Relaxed structures: AgCuS

Hydrostatic pressure was applied to AgCuS. The atoms and the lattice relaxed at each pressure.

AgCuS (Cmcm), at 5 GPa, relaxed in PBEsol (Quantum ESPRESSO) (doubtful):
{"group": "Cmcm", "cell": {"a": 3.97, "b": 6.456, "c": 7.367}, "sites": [["Ag", "4a", 0, 0, 0], ["Cu", "4c", 0, 0.4, 0.75], ["S", "4c", 0, 0.2494, 0.25]]}

AgCuS (Cmcm), at 10 GPa, relaxed in PBEsol (Quantum ESPRESSO):
{"group": "Cmcm", "cell": {"a": 3.9, "b": 6.709, "c": 6.481}, "sites": [["Ag", "4a", 0, 0, 0], ["Cu", "4c", 0, 0.334, 0.75], ["S", "4c", 0, 0.331, 0.25]]}

AgCuS (Cmcm), at 15 GPa, relaxed in PBEsol (Quantum ESPRESSO):
{"group": "Cmcm", "cell": {"a": 3.909, "b": 6.769, "c": 6.146}, "sites": [["Ag", "4a", 0, 0, 0], ["Cu", "4c", 0, 0.3336, 0.75], ["S", "4c", 0, 0.333, 0.25]]}

AgCuS (Cmcm), at 20 GPa, relaxed in PBEsol (Quantum ESPRESSO):
{"group": "Cmcm", "cell": {"a": 3.924, "b": 6.802, "c": 5.892}, "sites": [["Ag", "4a", 0, 0, 0], ["Cu", "4c", 0, 0.3333, 0.25], ["S", "4c", 0, 0.3335, 0.75]]}
